Relaxed structures: ZrB2

In ZrB2, one Zr atom in 8 was replaced by V, Nb or W. All runs used one cell of 24 atoms, in which the atoms and the lattice relaxed.

ZrB2 (P6/mmm), relaxed in r2SCAN+SOC:
{"group": "P6/mmm", "cell": {"a": 3.167, "c": 3.552}, "sites": [["B", "2d", "1/3", "2/3", 0.5], ["Zr", "1a", 0, 0, 0]]}

V substituting for Zr in ZrB2 (P6/mmm), 1 in 8, relaxed in r2SCAN:
{"group": "P6/mmm", "cell": {"a": 6.288, "c": 7.011}, "sites": [["B", "4h", "1/3", "2/3", 0.2468], ["B", "12o", 0.1646, 0.3293, 0.2452], ["V", "1a", 0, 0, 0], ["Zr", "1b", 0, 0, 0.5], ["Zr", "3f", 0, 0.5, 0], ["Zr", "3g", 0, 0.5, 0.5]]}

V substituting for Zr in ZrB2 (P6/mmm), 1 in 8, relaxed in PBEsol:
{"group": "P6/mmm", "cell": {"a": 6.267, "c": 6.915}, "sites": [["B", "4h", "1/3", "2/3", 0.247], ["B", "12o", 0.1647, 0.3294, 0.245], ["V", "1a", 0, 0, 0], ["Zr", "1b", 0, 0, 0.5], ["Zr", "3f", 0, 0.5, 0], ["Zr", "3g", 0, 0.5, 0.5]]}

V substituting for Zr in ZrB2 (P6/mmm), 1 in 8, relaxed in r2SCAN+SOC:
{"group": "P6/mmm", "cell": {"a": 6.288, "c": 7.011}, "sites": [["B", "4h", "1/3", "2/3", 0.2468], ["B", "12o", 0.1646, 0.3293, 0.2452], ["V", "1a", 0, 0, 0], ["Zr", "1b", 0, 0, 0.5], ["Zr", "3f", 0, 0.5, 0], ["Zr", "3g", 0, 0.5, 0.5]]}

V substituting for Zr in ZrB2 (P6/mmm), 1 in 8, relaxed in HSE06:
{"group": "P6/mmm", "cell": {"a": 6.269, "c": 6.961}, "sites": [["B", "4h", "1/3", "2/3", 0.2466], ["B", "12o", 0.1646, 0.3293, 0.2454], ["V", "1a", 0, 0, 0], ["Zr", "1b", 0, 0, 0.5], ["Zr", "3f", 0, 0.5, 0], ["Zr", "3g", 0, 0.5, 0.5]]}

V substituting for Zr in ZrB2 (P6/mmm), 1 in 8, relaxed in HSEsol:
{"group": "P6/mmm", "cell": {"a": 6.247, "c": 6.913}, "sites": [["B", "4h", "1/3", "2/3", 0.2466], ["B", "12o", 0.1646, 0.3292, 0.2452], ["V", "1a", 0, 0, 0], ["Zr", "1b", 0, 0, 0.5], ["Zr", "3f", 0, 0.5, 0], ["Zr", "3g", 0, 0.5, 0.5]]}

Nb substituting for Zr in ZrB2 (P6/mmm), 1 in 8, relaxed in r2SCAN:
{"group": "P6/mmm", "cell": {"a": 6.315, "c": 7.044}, "sites": [["B", "4h", "1/3", "2/3", 0.2479], ["B", "12o", 0.1658, 0.3316, 0.2479], ["Nb", "1a", 0, 0, 0], ["Zr", "1b", 0, 0, 0.5], ["Zr", "3f", 0, 0.5, 0], ["Zr", "3g", 0, 0.5, 0.5]]}

Nb substituting for Zr in ZrB2 (P6/mmm), 1 in 8, relaxed in PBEsol:
{"group": "P6/mmm", "cell": {"a": 6.294, "c": 6.952}, "sites": [["B", "4h", "1/3", "2/3", 0.2481], ["B", "12o", 0.1658, 0.3317, 0.2479], ["Nb", "1a", 0, 0, 0], ["Zr", "1b", 0, 0, 0.5], ["Zr", "3f", 0, 0.5, 0], ["Zr", "3g", 0, 0.5, 0.5]]}

Nb substituting for Zr in ZrB2 (P6/mmm), 1 in 8, relaxed in r2SCAN+SOC:
{"group": "P6/mmm", "cell": {"a": 6.315, "c": 7.044}, "sites": [["B", "4h", "1/3", "2/3", 0.2479], ["B", "12o", 0.1658, 0.3316, 0.2479], ["Nb", "1a", 0, 0, 0], ["Zr", "1b", 0, 0, 0.5], ["Zr", "3f", 0, 0.5, 0], ["Zr", "3g", 0, 0.5, 0.5]]}

Nb substituting for Zr in ZrB2 (P6/mmm), 1 in 8, relaxed in HSE06:
{"group": "P6/mmm", "cell": {"a": 6.299, "c": 6.989}, "sites": [["B", "4h", "1/3", "2/3", 0.2479], ["B", "12o", 0.1658, 0.3315, 0.248], ["Nb", "1a", 0, 0, 0], ["Zr", "1b", 0, 0, 0.5], ["Zr", "3f", 0, 0.5, 0], ["Zr", "3g", 0, 0.5, 0.5]]}

Nb substituting for Zr in ZrB2 (P6/mmm), 1 in 8, relaxed in HSEsol:
{"group": "P6/mmm", "cell": {"a": 6.277, "c": 6.944}, "sites": [["B", "4h", "1/3", "2/3", 0.248], ["B", "12o", 0.1658, 0.3316, 0.248], ["Nb", "1a", 0, 0, 0], ["Zr", "1b", 0, 0, 0.5], ["Zr", "3f", 0, 0.5, 0], ["Zr", "3g", 0, 0.5, 0.5]]}

W substituting for Zr in ZrB2 (P6/mmm), 1 in 8, relaxed in r2SCAN:
{"group": "P6/mmm", "cell": {"a": 6.293, "c": 7.025}, "sites": [["B", "4h", "1/3", "2/3", 0.246], ["B", "12o", 0.1652, 0.3305, 0.2467], ["W", "1a", 0, 0, 0], ["Zr", "1b", 0, 0, 0.5], ["Zr", "3f", 0, 0.5, 0], ["Zr", "3g", 0, 0.5, 0.5]]}

W substituting for Zr in ZrB2 (P6/mmm), 1 in 8, relaxed in PBEsol:
{"group": "P6/mmm", "cell": {"a": 6.274, "c": 6.934}, "sites": [["B", "4h", "1/3", "2/3", 0.2464], ["B", "12o", 0.1654, 0.3308, 0.2467], ["W", "1a", 0, 0, 0], ["Zr", "1b", 0, 0, 0.5], ["Zr", "3f", 0, 0.5, 0], ["Zr", "3g", 0, 0.5, 0.5]]}

W substituting for Zr in ZrB2 (P6/mmm), 1 in 8, relaxed in r2SCAN+SOC:
{"group": "P6/mmm", "cell": {"a": 6.293, "c": 7.026}, "sites": [["B", "4h", "1/3", "2/3", 0.2461], ["B", "12o", 0.1653, 0.3305, 0.2468], ["W", "1a", 0, 0, 0], ["Zr", "1b", 0, 0, 0.5], ["Zr", "3f", 0, 0.5, 0], ["Zr", "3g", 0, 0.5, 0.5]]}

W substituting for Zr in ZrB2 (P6/mmm), 1 in 8, relaxed in HSE06:
{"group": "P6/mmm", "cell": {"a": 6.278, "c": 6.973}, "sites": [["B", "4h", "1/3", "2/3", 0.246], ["B", "12o", 0.1653, 0.3306, 0.247], ["W", "1a", 0, 0, 0], ["Zr", "1b", 0, 0, 0.5], ["Zr", "3f", 0, 0.5, 0], ["Zr", "3g", 0, 0.5, 0.5]]}

W substituting for Zr in ZrB2 (P6/mmm), 1 in 8, relaxed in HSEsol:
{"group": "P6/mmm", "cell": {"a": 6.257, "c": 6.926}, "sites": [["B", "4h", "1/3", "2/3", 0.2461], ["B", "12o", 0.1653, 0.3306, 0.2469], ["W", "1a", 0, 0, 0], ["Zr", "1b", 0, 0, 0.5], ["Zr", "3f", 0, 0.5, 0], ["Zr", "3g", 0, 0.5, 0.5]]}
